Relaxed structures: Hf3S2Se3Te

Biaxial strain was applied to Hf3S2Se3Te in the (0001) plane. Positive strain is tensile. Indices refer to the conventional cell of the ordered crystal (P3m1). The atoms and the rest of the lattice relaxed, so that the only stress is the imposed one.

Hf3S2Se3Te (P3m1), relaxed in r2SCAN+D3(BJ) (our DFT code):
{"group": "P3m1", "cell": {"a": 3.739, "c": 18.652}, "sites": [["Hf", "1a", 0, 0, 0.0033], ["Hf", "1a", 0, 0, 0.3253], ["Hf", "1a", 0, 0, 0.657], ["S", "1c", "2/3", "1/3", 0.2523], ["S", "1c", "2/3", "1/3", 0.93], ["Se", "1b", "1/3", "2/3", 0.0881], ["Se", "1b", "1/3", "2/3", 0.4103], ["Se", "1c", "2/3", "1/3", 0.5758], ["Te", "1b", "1/3", "2/3", 0.7579]]}

Hf3S2Se3Te (P3m1), relaxed in HSE06+D3(BJ) (our DFT code):
{"group": "P3m1", "cell": {"a": 3.693, "c": 17.954}, "sites": [["Hf", "1a", 0, 0, 0.0027], ["Hf", "1a", 0, 0, 0.3254], ["Hf", "1a", 0, 0, 0.6575], ["S", "1c", "2/3", "1/3", 0.2488], ["S", "1c", "2/3", "1/3", 0.9257], ["Se", "1b", "1/3", "2/3", 0.0914], ["Se", "1b", "1/3", "2/3", 0.4143], ["Se", "1c", "2/3", "1/3", 0.572], ["Te", "1b", "1/3", "2/3", 0.7622]]}

Hf3S2Se3Te (P3m1), relaxed in LDA (SIESTA):
{"group": "P3m1", "cell": {"a": 3.65, "c": 17.975}, "sites": [["Hf", "1a", 0, 0, 0.0031], ["Hf", "1a", 0, 0, 0.3247], ["Hf", "1a", 0, 0, 0.6567], ["S", "1c", "2/3", "1/3", 0.2484], ["S", "1c", "2/3", "1/3", 0.9261], ["Se", "1b", "1/3", "2/3", 0.0924], ["Se", "1b", "1/3", "2/3", 0.4144], ["Se", "1c", "2/3", "1/3", 0.5709], ["Te", "1b", "1/3", "2/3", 0.7634]]}

Hf3S2Se3Te (P3m1), -0.8% biaxial strain in the (0001) plane, relaxed in r2SCAN+D3(BJ) (our DFT code):
{"group": "P3m1", "cell": {"a": 3.71, "c": 18.715}, "sites": [["Hf", "1a", 0, 0, 0.0032], ["Hf", "1a", 0, 0, 0.3253], ["Hf", "1a", 0, 0, 0.6571], ["S", "1c", "2/3", "1/3", 0.2519], ["S", "1c", "2/3", "1/3", 0.9294], ["Se", "1b", "1/3", "2/3", 0.0885], ["Se", "1b", "1/3", "2/3", 0.4108], ["Se", "1c", "2/3", "1/3", 0.5754], ["Te", "1b", "1/3", "2/3", 0.7583]]}

Hf3S2Se3Te (P3m1), -0.8% biaxial strain in the (0001) plane, relaxed in rVV10 (our DFT code):
{"group": "P3m1", "cell": {"a": 3.746, "c": 18.727}, "sites": [["Hf", "1a", 0, 0, 0.0035], ["Hf", "1a", 0, 0, 0.3246], ["Hf", "1a", 0, 0, 0.6566], ["S", "1c", "2/3", "1/3", 0.2504], ["S", "1c", "2/3", "1/3", 0.9287], ["Se", "1b", "1/3", "2/3", 0.0905], ["Se", "1b", "1/3", "2/3", 0.412], ["Se", "1c", "2/3", "1/3", 0.5731], ["Te", "1b", "1/3", "2/3", 0.7604]]}

Hf3S2Se3Te (P3m1), -0.8% biaxial strain in the (0001) plane, relaxed in HSE06+D3(BJ) (our DFT code):
{"group": "P3m1", "cell": {"a": 3.664, "c": 18.015}, "sites": [["Hf", "1a", 0, 0, 0.0024], ["Hf", "1a", 0, 0, 0.3258], ["Hf", "1a", 0, 0, 0.6576], ["S", "1c", "2/3", "1/3", 0.2486], ["S", "1c", "2/3", "1/3", 0.9248], ["Se", "1b", "1/3", "2/3", 0.0915], ["Se", "1b", "1/3", "2/3", 0.4151], ["Se", "1c", "2/3", "1/3", 0.5716], ["Te", "1b", "1/3", "2/3", 0.7626]]}

Hf3S2Se3Te (P3m1), -0.8% biaxial strain in the (0001) plane, relaxed in LDA (SIESTA):
{"group": "P3m1", "cell": {"a": 3.621, "c": 18.034}, "sites": [["Hf", "1a", 0, 0, 0.0033], ["Hf", "1a", 0, 0, 0.3247], ["Hf", "1a", 0, 0, 0.6567], ["S", "1c", "2/3", "1/3", 0.2478], ["S", "1c", "2/3", "1/3", 0.9256], ["Se", "1b", "1/3", "2/3", 0.0929], ["Se", "1b", "1/3", "2/3", 0.4147], ["Se", "1c", "2/3", "1/3", 0.5703], ["Te", "1b", "1/3", "2/3", 0.7639]]}

Hf3S2Se3Te (P3m1), -1.6% biaxial strain in the (0001) plane, relaxed in r2SCAN+D3(BJ) (our DFT code):
{"group": "P3m1", "cell": {"a": 3.68, "c": 18.788}, "sites": [["Hf", "1a", 0, 0, 0.0035], ["Hf", "1a", 0, 0, 0.3254], ["Hf", "1a", 0, 0, 0.6569], ["S", "1c", "2/3", "1/3", 0.2515], ["S", "1c", "2/3", "1/3", 0.9291], ["Se", "1b", "1/3", "2/3", 0.0889], ["Se", "1b", "1/3", "2/3", 0.4111], ["Se", "1c", "2/3", "1/3", 0.5748], ["Te", "1b", "1/3", "2/3", 0.7587]]}

Hf3S2Se3Te (P3m1), -1.6% biaxial strain in the (0001) plane, relaxed in rVV10 (our DFT code):
{"group": "P3m1", "cell": {"a": 3.716, "c": 18.817}, "sites": [["Hf", "1a", 0, 0, 0.0036], ["Hf", "1a", 0, 0, 0.3247], ["Hf", "1a", 0, 0, 0.6565], ["S", "1c", "2/3", "1/3", 0.2501], ["S", "1c", "2/3", "1/3", 0.9284], ["Se", "1b", "1/3", "2/3", 0.0909], ["Se", "1b", "1/3", "2/3", 0.4123], ["Se", "1c", "2/3", "1/3", 0.5726], ["Te", "1b", "1/3", "2/3", 0.7609]]}

Hf3S2Se3Te (P3m1), -1.6% biaxial strain in the (0001) plane, relaxed in HSE06+D3(BJ) (our DFT code):
{"group": "P3m1", "cell": {"a": 3.634, "c": 18.087}, "sites": [["Hf", "1a", 0, 0, 0.0027], ["Hf", "1a", 0, 0, 0.3257], ["Hf", "1a", 0, 0, 0.6575], ["S", "1c", "2/3", "1/3", 0.248], ["S", "1c", "2/3", "1/3", 0.9246], ["Se", "1b", "1/3", "2/3", 0.092], ["Se", "1b", "1/3", "2/3", 0.4153], ["Se", "1c", "2/3", "1/3", 0.5712], ["Te", "1b", "1/3", "2/3", 0.7632]]}

Hf3S2Se3Te (P3m1), -1.6% biaxial strain in the (0001) plane, relaxed in LDA (SIESTA):
{"group": "P3m1", "cell": {"a": 3.591, "c": 18.092}, "sites": [["Hf", "1a", 0, 0, 0.0034], ["Hf", "1a", 0, 0, 0.3249], ["Hf", "1a", 0, 0, 0.6566], ["S", "1c", "2/3", "1/3", 0.2474], ["S", "1c", "2/3", "1/3", 0.9252], ["Se", "1b", "1/3", "2/3", 0.0934], ["Se", "1b", "1/3", "2/3", 0.4153], ["Se", "1c", "2/3", "1/3", 0.5698], ["Te", "1b", "1/3", "2/3", 0.7641]]}

Hf3S2Se3Te (P3m1), -2.4% biaxial strain in the (0001) plane, relaxed in r2SCAN+D3(BJ) (our DFT code):
{"group": "P3m1", "cell": {"a": 3.65, "c": 18.856}, "sites": [["Hf", "1a", 0, 0, 0.0037], ["Hf", "1a", 0, 0, 0.3254], ["Hf", "1a", 0, 0, 0.6568], ["S", "1c", "2/3", "1/3", 0.2509], ["S", "1c", "2/3", "1/3", 0.9288], ["Se", "1b", "1/3", "2/3", 0.0895], ["Se", "1b", "1/3", "2/3", 0.4114], ["Se", "1c", "2/3", "1/3", 0.5742], ["Te", "1b", "1/3", "2/3", 0.7593]]}

Hf3S2Se3Te (P3m1), -2.4% biaxial strain in the (0001) plane, relaxed in rVV10 (our DFT code):
{"group": "P3m1", "cell": {"a": 3.686, "c": 18.891}, "sites": [["Hf", "1a", 0, 0, 0.0038], ["Hf", "1a", 0, 0, 0.3247], ["Hf", "1a", 0, 0, 0.6565], ["S", "1c", "2/3", "1/3", 0.2496], ["S", "1c", "2/3", "1/3", 0.928], ["Se", "1b", "1/3", "2/3", 0.0913], ["Se", "1b", "1/3", "2/3", 0.4126], ["Se", "1c", "2/3", "1/3", 0.5722], ["Te", "1b", "1/3", "2/3", 0.7613]]}

Hf3S2Se3Te (P3m1), -2.4% biaxial strain in the (0001) plane, relaxed in HSE06+D3(BJ) (our DFT code):
{"group": "P3m1", "cell": {"a": 3.604, "c": 18.154}, "sites": [["Hf", "1a", 0, 0, 0.003], ["Hf", "1a", 0, 0, 0.3256], ["Hf", "1a", 0, 0, 0.6574], ["S", "1c", "2/3", "1/3", 0.2474], ["S", "1c", "2/3", "1/3", 0.9242], ["Se", "1b", "1/3", "2/3", 0.0926], ["Se", "1b", "1/3", "2/3", 0.4155], ["Se", "1c", "2/3", "1/3", 0.5706], ["Te", "1b", "1/3", "2/3", 0.7639]]}

Hf3S2Se3Te (P3m1), -2.4% biaxial strain in the (0001) plane, relaxed in LDA (SIESTA):
{"group": "P3m1", "cell": {"a": 3.562, "c": 18.155}, "sites": [["Hf", "1a", 0, 0, 0.0033], ["Hf", "1a", 0, 0, 0.3249], ["Hf", "1a", 0, 0, 0.6569], ["S", "1c", "2/3", "1/3", 0.2469], ["S", "1c", "2/3", "1/3", 0.9245], ["Se", "1b", "1/3", "2/3", 0.0937], ["Se", "1b", "1/3", "2/3", 0.4157], ["Se", "1c", "2/3", "1/3", 0.5695], ["Te", "1b", "1/3", "2/3", 0.7646]]}

Hf3S2Se3Te (P3m1), -2.4% biaxial strain in the (0001) plane, other dimensions held, relaxed in r2SCAN+D3(BJ) (our DFT code):
{"group": "P3m1", "cell": {"a": 3.65, "c": 18.652}, "sites": [["Hf", "1a", 0, 0, 0.0037], ["Hf", "1a", 0, 0, 0.3253], ["Hf", "1a", 0, 0, 0.6568], ["S", "1c", "2/3", "1/3", 0.2502], ["S", "1c", "2/3", "1/3", 0.9281], ["Se", "1b", "1/3", "2/3", 0.0902], ["Se", "1b", "1/3", "2/3", 0.4121], ["Se", "1c", "2/3", "1/3", 0.5734], ["Te", "1b", "1/3", "2/3", 0.7602]]}

Hf3S2Se3Te (P3m1), -2.4% biaxial strain in the (0001) plane, other dimensions held, relaxed in rVV10 (our DFT code):
{"group": "P3m1", "cell": {"a": 3.686, "c": 18.634}, "sites": [["Hf", "1a", 0, 0, 0.0038], ["Hf", "1a", 0, 0, 0.3245], ["Hf", "1a", 0, 0, 0.6566], ["S", "1c", "2/3", "1/3", 0.2485], ["S", "1c", "2/3", "1/3", 0.9271], ["Se", "1b", "1/3", "2/3", 0.0923], ["Se", "1b", "1/3", "2/3", 0.4134], ["Se", "1c", "2/3", "1/3", 0.5713], ["Te", "1b", "1/3", "2/3", 0.7625]]}

Hf3S2Se3Te (P3m1), -2.4% biaxial strain in the (0001) plane, other dimensions held, relaxed in HSE06+D3(BJ) (our DFT code):
{"group": "P3m1", "cell": {"a": 3.604, "c": 17.962}, "sites": [["Hf", "1a", 0, 0, 0.003], ["Hf", "1a", 0, 0, 0.3255], ["Hf", "1a", 0, 0, 0.6573], ["S", "1c", "2/3", "1/3", 0.2466], ["S", "1c", "2/3", "1/3", 0.9237], ["Se", "1b", "1/3", "2/3", 0.0934], ["Se", "1b", "1/3", "2/3", 0.4161], ["Se", "1c", "2/3", "1/3", 0.5698], ["Te", "1b", "1/3", "2/3", 0.7646]]}

Hf3S2Se3Te (P3m1), -2.4% biaxial strain in the (0001) plane, other dimensions held, relaxed in LDA (SIESTA):
{"group": "P3m1", "cell": {"a": 3.562, "c": 17.973}, "sites": [["Hf", "1a", 0, 0, 0.0033], ["Hf", "1a", 0, 0, 0.3249], ["Hf", "1a", 0, 0, 0.6568], ["S", "1c", "2/3", "1/3", 0.2462], ["S", "1c", "2/3", "1/3", 0.9239], ["Se", "1b", "1/3", "2/3", 0.0944], ["Se", "1b", "1/3", "2/3", 0.4164], ["Se", "1c", "2/3", "1/3", 0.5688], ["Te", "1b", "1/3", "2/3", 0.7654]]}
